Relaxed structures: Zn3Sn3Se5Te

In Zn3Sn3Se5Te, every Sn atom was replaced by Mg, Cd or Hg. Each began in the structure of Zn3Sn3Se5Te, and the atoms and the lattice relaxed within its symmetry.

Zn3Mg3Se5Te (C2/m), unstable to distortion according to a learned potential, relaxed in PBEsol (VASP):
{"group": "C2/m", "cell": {"a": 12.269, "b": 5.422, "c": 7.695, "beta": 109.19}, "sites": [["Mg", "2c", 0, 0, 0.5], ["Mg", "4i", 0.1767, 0.5, 0.8248], ["Se", "2d", 0, 0.5, 0.5], ["Se", "4i", 0.1659, 0, 0.3413], ["Se", "4i", 0.1666, 0, 0.8329], ["Te", "2b", 0, 0.5, 0], ["Zn", "2a", 0, 0, 0], ["Zn", "4i", 0.1722, 0.5, 0.3467]]}

Zn3Cd3Se5Te (C2/m), unstable to distortion according to a learned potential, relaxed in PBEsol (VASP):
{"group": "C2/m", "cell": {"a": 12.699, "b": 5.529, "c": 7.928, "beta": 110.06}, "sites": [["Cd", "2c", 0, 0, 0.5], ["Cd", "4i", 0.1773, 0.5, 0.8295], ["Se", "2d", 0, 0.5, 0.5], ["Se", "4i", 0.1458, 0, 0.8505], ["Se", "4i", 0.1768, 0, 0.3622], ["Te", "2b", 0, 0.5, 0], ["Zn", "2a", 0, 0, 0], ["Zn", "4i", 0.1545, 0.5, 0.3578]]}

Zn3Hg3Se5Te (C2/m), held on the lattice of Zn3Sn3Se5Te, relaxed in r2SCAN (VASP):
{"group": "C2/m", "cell": {"a": 12.942, "b": 5.733, "c": 8.184, "beta": 109.27}, "sites": [["Hg", "2c", 0, 0, 0.5], ["Hg", "4i", 0.1748, 0.5, 0.8328], ["Se", "2d", 0, 0.5, 0.5], ["Se", "4i", 0.1413, 0, 0.8549], ["Se", "4i", 0.1804, 0, 0.3642], ["Te", "2b", 0, 0.5, 0], ["Zn", "2a", 0, 0, 0], ["Zn", "4i", 0.1545, 0.5, 0.3702]]}

Zn3Hg3Se5Te (C2/m), held on the lattice of Zn3Sn3Se5Te, relaxed in PBEsol (VASP):
{"group": "C2/m", "cell": {"a": 12.807, "b": 5.68, "c": 8.101, "beta": 109.27}, "sites": [["Hg", "2c", 0, 0, 0.5], ["Hg", "4i", 0.1742, 0.5, 0.8305], ["Se", "2d", 0, 0.5, 0.5], ["Se", "4i", 0.1437, 0, 0.8545], ["Se", "4i", 0.1784, 0, 0.3616], ["Te", "2b", 0, 0.5, 0], ["Zn", "2a", 0, 0, 0], ["Zn", "4i", 0.1557, 0.5, 0.3649]]}
